Monoclinic NiPdAg2O4 from first principles

NiPdAg2O4 was derived from PdAgO2 (P2/m) by replacing 50% of the Pd by Ni in an ordered pattern.

How was it computed?
Structure relaxed by r2SCAN in a DFT program. Relaxed separately: the hybrid HSE06 and PBEsol.

Computing times, on virtual CPUs of a shared Intel Xeon server
Method | k-points | One run
r2SCAN | 7×13×7 | 2.5 min on 1 CPU
PBEsol | 7×13×7 | 2.5 min on 1 CPU
r2SCAN (second run) | 7×13×7 | 2.8 min on 2 CPUs
HSE06 | 7×12×7 | 85 s on 8 CPUs
Hartree-Fock | 3×6×3 | 4.1 min on 1 CPU
One run is the wall time to compute the 8-atom cell from scratch, at fixed geometry with those k-points, plus any analysis of its bands, orbitals and charges, which differs between methods. Semilocal runs correct the energies, forces and stresses of Hartree-Fock for a coarse k-mesh, and a single run's time leaves them out.

The properties listed below are for a state with no moment on Ni.

Where are the atoms?
The crystal is monoclinic (P2/m). Its primitive cell in JSON:
{"lattice_angstrom": [[6.3029, 0.0, 0.2042], [0.0, 2.8749, 0.0], [-2.7986, 0.0, 5.4441]], "species": ["O", "O", "O", "O", "Ni", "Pd", "Ag", "Ag"], "fractional": [[0.2606, 0.0, 0.3572], [0.7394, 0.0, 0.6428], [0.4133, 0.5, 0.7847], [0.5867, 0.5, 0.2153], [0.5, 0.0, 0.0], [0.5, 0.5, 0.5], [0.0, 0.0, 0.0], [0.0, 0.0, 0.5]]}

Ni has 4 O at 1.87 Å; Pd has 6 O at 1.99 to 2.04 Å.

What is known of its stability?
At 0 K, r2SCAN finds no imaginary vibration at the zone centre.

What does the calculation predict?
Band gap (eV): r2SCAN gives 0.12, HSE06 gives 1.44, PBEsol gives 0.00
Formation energy (eV/atom): r2SCAN gives −0.540, HSE06 gives −0.447, PBEsol gives −0.437
Volume per atom (Å³): r2SCAN gives 12.54, HSE06 gives 12.55, PBEsol gives 12.37
Bulk modulus (GPa): HSE06 gives 134, PBEsol gives 134
Harmonic-mean electron mass (m_e): HSE06 gives 0.602
Shear modulus (GPa): HSE06 gives 42, PBEsol gives 36

Hartree-Fock typically makes a semiconductor's gap 5.9 eV too wide. Hartree-Fock in a DFT program disagrees on the band gap, giving 10.62 eV.